Relaxed structures: LaIrO4

Films of LaIrO4 with (001) faces were cut to different thicknesses. Each has the bulk's composition, and bare surfaces. Indices refer to the conventional cell of the ordered crystal (P21/c). The in-plane lattice was held at the bulk's, and all atoms relaxed.

LaIrO4 (P21/c), relaxed in PBEsol:
{"group": "P2_1/c", "cell": {"a": 7.601, "b": 5.538, "c": 7.539, "beta": 101.09}, "sites": [["Ir", "4e", 0.3404, 0.7307, 0.2059], ["La", "4e", 0.1593, 0.2256, 0.4029], ["O", "4e", 0.1205, 0.5261, 0.1734], ["O", "4e", 0.1749, 0.5072, 0.63], ["O", "4e", 0.3381, 0.6459, 0.9518], ["O", "4e", 0.4547, 0.0686, 0.8035]]}

LaIrO4 (P21/c), relaxed in r2SCAN+rVV10:
{"group": "P2_1/c", "cell": {"a": 7.564, "b": 5.575, "c": 7.568, "beta": 101.55}, "sites": [["Ir", "4e", 0.3399, 0.7314, 0.2068], ["La", "4e", 0.1621, 0.2278, 0.4054], ["O", "4e", 0.1202, 0.5264, 0.174], ["O", "4e", 0.1723, 0.5096, 0.6313], ["O", "4e", 0.339, 0.6482, 0.9532], ["O", "4e", 0.4563, 0.0659, 0.8036]]}

The (001) surface of LaIrO4 (P21/c), 3.7 Å film, relaxed in r2SCAN:
12
Lattice="7.6274 0 0 0 5.579 0 0 0 15.9863" pbc="T T F"
O 3.051 4.622 6.379
La 2.081 1.41 7.089
O 7.453 0.247 7.153
O 7.569 2.709 7.277
O 4.564 2.224 7.526
Ir 6.207 1.402 7.937
Ir 3.605 4.191 8.049
O 5.249 5.014 8.46
O 2.244 5.499 8.709
O 2.36 3.037 8.833
La 0.104 4.2 8.897
O 6.762 1.832 9.607

The (001) surface of LaIrO4 (P21/c), 3.7 Å film, relaxed in PBEsol:
12
Lattice="7.6006 0 0 0 5.538 0 0 0 15.9863" pbc="T T F"
O 3.346 4.834 6.403
La 2.091 1.263 7.125
O 7.338 2.626 7.166
O 7.594 0.18 7.333
O 4.482 2.315 7.716
Ir 6.14 1.303 7.945
Ir 3.638 4.072 8.041
O 5.296 5.084 8.27
O 2.184 2.949 8.653
O 2.44 5.395 8.82
La 0.087 4.032 8.861
O 6.432 2.065 9.584

The (001) surface of LaIrO4 (P21/c), 3.7 Å film, relaxed in r2SCAN+rVV10:
12
Lattice="7.5644 0 0 0 5.5751 0 0 0 15.9863" pbc="T T F"
O 3.002 4.595 6.387
O 7.393 0.248 7.132
La 2.066 1.416 7.088
O 7.51 2.715 7.27
O 4.518 2.232 7.524
Ir 6.159 1.4 7.931
Ir 3.573 4.187 8.055
O 5.213 5.019 8.462
O 2.222 5.502 8.716
O 2.339 3.036 8.855
La 0.101 4.204 8.898
O 6.73 1.807 9.6

The (001) surface of LaIrO4 (P21/c), 7.4 Å film, relaxed in r2SCAN:
24
Lattice="7.6274 0 0 0 5.579 0 0 0 19.6857" pbc="T T F"
O 3.121 4.537 6.619
La 2.374 1.145 6.966
O 7.255 2.643 7.101
O 0.142 0.216 7.321
O 4.562 2.346 7.502
Ir 6.248 1.267 7.824
O 5.278 5.251 8.243
Ir 3.825 4.049 8.334
O 2.26 2.837 8.631
La 0.241 4.068 8.918
O 2.61 5.497 8.978
O 6.221 2.155 9.529
O 4.321 3.424 10.156
O 0.304 0.082 10.708
La 2.673 1.512 10.768
O 0.653 2.742 11.055
O 5.263 0.328 11.442
Ir 6.716 1.53 11.352
Ir 4.293 4.312 11.862
O 5.979 3.233 12.184
O 2.772 5.364 12.364
O 3.286 2.936 12.585
La 0.54 4.434 12.72
O 7.42 1.042 13.067

The (001) surface of LaIrO4 (P21/c), 7.4 Å film, relaxed in PBEsol:
24
Lattice="7.6006 0 0 0 5.538 0 0 0 19.6857" pbc="T T F"
O 3.113 4.508 6.634
La 2.374 1.121 6.988
O 7.24 2.64 7.129
O 0.149 0.212 7.319
O 4.545 2.318 7.504
Ir 6.233 1.254 7.836
Ir 3.812 4.005 8.347
O 5.271 5.199 8.251
O 2.25 2.798 8.641
La 0.251 4.038 8.917
O 2.595 5.443 8.993
O 6.195 2.16 9.549
O 4.309 3.378 10.137
O 0.308 0.095 10.693
La 2.653 1.5 10.769
O 0.654 2.74 11.045
Ir 6.692 1.533 11.338
O 5.233 0.339 11.435
Ir 4.271 4.284 11.85
O 5.959 3.22 12.182
O 2.755 5.326 12.366
O 3.265 2.898 12.557
La 0.53 4.417 12.697
O 7.391 1.03 13.052

The (001) surface of LaIrO4 (P21/c), 7.4 Å film, relaxed in r2SCAN+rVV10:
24
Lattice="7.5644 0 0 0 5.5751 0 0 0 19.6857" pbc="T T F"
O 3.09 4.527 6.627
La 2.322 1.152 6.969
O 7.279 2.596 7.113
O 0.115 0.156 7.263
O 4.544 2.347 7.508
Ir 6.22 1.246 7.83
Ir 3.789 4.036 8.338
O 5.235 5.242 8.258
O 2.237 2.821 8.638
La 0.225 4.064 8.927
O 2.566 5.482 8.974
O 6.169 2.154 9.522
O 4.285 3.422 10.163
O 0.324 0.093 10.711
La 2.664 1.511 10.759
O 0.653 2.754 11.047
Ir 6.665 1.539 11.348
O 5.219 0.333 11.428
Ir 4.234 4.329 11.856
O 5.91 3.228 12.178
O 2.775 5.419 12.423
O 3.175 2.98 12.573
La 0.568 4.423 12.717
O 7.364 1.048 13.058

The (001) surface of LaIrO4 (P21/c), 11.1 Å film, relaxed in r2SCAN:
36
Lattice="7.6274 0 0 0 5.579 0 0 0 23.3851" pbc="T T F"
O 3.225 4.584 6.6
La 2.239 1.159 6.925
O 7.352 2.59 7.132
O 0.091 0.148 7.279
O 4.609 2.386 7.63
Ir 6.278 1.271 7.87
Ir 3.826 4.068 8.322
O 5.297 5.283 8.269
O 2.249 2.863 8.53
O 2.562 5.546 8.86
La 0.223 4.076 8.978
O 6.195 2.195 9.585
O 4.057 3.692 10.247
La 2.863 1.525 10.617
O 0.305 0.089 10.703
O 0.776 2.675 11.032
O 5.231 0.39 11.203
Ir 6.779 1.548 11.347
Ir 4.491 4.338 12.038
O 6.039 3.179 12.182
O 2.867 5.464 12.353
O 3.337 2.879 12.682
La 0.779 4.315 12.768
O 7.213 0.902 13.138
O 5.075 4.984 13.8
La 3.419 1.287 14.407
O 1.08 2.757 14.525
O 1.394 0.074 14.855
Ir 7.443 1.279 15.064
O 5.973 2.494 15.116
Ir 4.992 4.06 15.516
O 6.661 5.175 15.755
O 3.551 2.937 16.106
O 3.918 5.38 16.253
La 1.404 3.948 16.46
O 0.417 1.795 16.785

The (001) surface of LaIrO4 (P21/c), 11.1 Å film, relaxed in PBEsol:
36
Lattice="7.6006 0 0 0 5.538 0 0 0 23.3851" pbc="T T F"
O 3.182 4.57 6.624
La 2.186 1.142 6.954
O 7.411 2.55 7.175
O 0.069 0.103 7.264
O 4.627 2.403 7.614
Ir 6.272 1.257 7.881
Ir 3.815 4.048 8.339
O 5.248 5.273 8.276
O 2.266 2.824 8.56
O 2.513 5.487 8.891
La 0.256 4.04 8.992
O 6.196 2.202 9.603
O 4.072 3.648 10.253
La 2.857 1.515 10.628
O 0.299 0.083 10.713
O 0.789 2.66 11.036
O 5.2 0.399 11.184
Ir 6.756 1.546 11.346
Ir 4.474 4.315 12.04
O 6.03 3.168 12.201
O 2.841 5.429 12.35
O 3.33 2.852 12.672
La 0.772 4.284 12.757
O 7.158 0.879 13.132
O 5.034 4.971 13.782
La 3.374 1.271 14.393
O 1.116 2.718 14.494
O 1.363 0.055 14.825
Ir 7.415 1.279 15.046
O 5.982 2.504 15.109
Ir 4.958 4.026 15.504
O 6.603 5.172 15.771
O 3.561 2.872 16.121
O 3.819 5.319 16.21
La 1.443 3.911 16.431
O 0.448 1.801 16.761

The (001) surface of LaIrO4 (P21/c), 11.1 Å film, relaxed in r2SCAN+rVV10:
36
Lattice="7.5644 0 0 0 5.5751 0 0 0 23.3851" pbc="T T F"
O 3.197 4.571 6.61
La 2.211 1.173 6.928
O 7.317 2.58 7.138
O 0.081 0.132 7.254
O 4.567 2.376 7.642
Ir 6.236 1.264 7.879
Ir 3.788 4.061 8.331
O 5.262 5.271 8.29
O 2.217 2.857 8.541
O 2.527 5.541 8.859
La 0.206 4.081 8.987
O 6.134 2.197 9.588
O 4.01 3.698 10.253
La 2.839 1.519 10.613
O 0.324 0.104 10.704
O 0.773 2.689 11.027
O 5.189 0.388 11.198
Ir 6.728 1.554 11.346
Ir 4.448 4.342 12.039
O 5.987 3.176 12.188
O 2.839 5.476 12.358
O 3.289 2.892 12.681
La 0.773 4.307 12.773
O 7.166 0.91 13.132
O 5.043 4.985 13.797
La 3.407 1.294 14.398
O 1.085 2.754 14.526
O 1.396 0.069 14.844
Ir 7.389 1.273 15.054
O 5.915 2.483 15.095
Ir 4.941 4.051 15.506
O 6.609 5.164 15.743
O 3.531 2.92 16.131
O 3.859 5.367 16.247
La 1.402 3.961 16.458
O 0.415 1.784 16.775
